Relaxed structures: Pd2GeSi

In Pd2GeSi, a fraction x of the Pd atoms was replaced by Pt. Every composition used one cell of 8 atoms with 4 of these sites, and the atoms and the lattice relaxed.

Pd3PtGe2Si2 (Pm), relaxed in PBE (CP2K):
{"group": "Pm", "cell": {"a": 5.794, "b": 3.577, "c": 6.195, "beta": 90.05}, "sites": [["Ge", "1a", 0.435, 0, 0.9208], ["Ge", "1b", 0.5644, 0.5, 0.4222], ["Pd", "1a", 0.2421, 0, 0.3042], ["Pd", "1a", 0.7656, 0, 0.1924], ["Pd", "1b", 0.755, 0.5, 0.8101], ["Pt", "1b", 0.2323, 0.5, 0.6902], ["Si", "1a", 0.9408, 0, 0.5824], ["Si", "1b", 0.065, 0.5, 0.0777]]}

PdPtGeSi (Pmn21), relaxed in PBE (CP2K):
{"group": "Pmn2_1", "cell": {"a": 3.612, "b": 5.823, "c": 6.135}, "sites": [["Ge", "2a", 0, 0.4408, 0.0833], ["Pd", "2a", 0, 0.7602, 0.808], ["Pt", "2a", 0, 0.233, 0.6932], ["Si", "2a", 0, 0.9329, 0.4154]]}

PdPt3Ge2Si2 (Pm), relaxed in PBE (CP2K):
{"group": "Pm", "cell": {"a": 5.823, "b": 3.642, "c": 6.099, "beta": 90.08}, "sites": [["Ge", "1a", 0.4395, 0, 0.084], ["Ge", "1b", 0.5611, 0.5, 0.5851], ["Pd", "1b", 0.2412, 0.5, 0.3062], ["Pt", "1a", 0.2352, 0, 0.6903], ["Pt", "1a", 0.7618, 0, 0.8089], ["Pt", "1b", 0.7669, 0.5, 0.1968], ["Si", "1a", 0.9311, 0, 0.4166], ["Si", "1b", 0.0632, 0.5, 0.9121]]}

Pt2GeSi (Pmn21), relaxed in PBE (CP2K):
{"group": "Pmn2_1", "cell": {"a": 3.671, "b": 5.811, "c": 6.07}, "sites": [["Ge", "2a", 0, 0.4366, 0.0857], ["Pt", "2a", 0, 0.2352, 0.6938], ["Pt", "2a", 0, 0.7598, 0.8072], ["Si", "2a", 0, 0.9347, 0.4132]]}
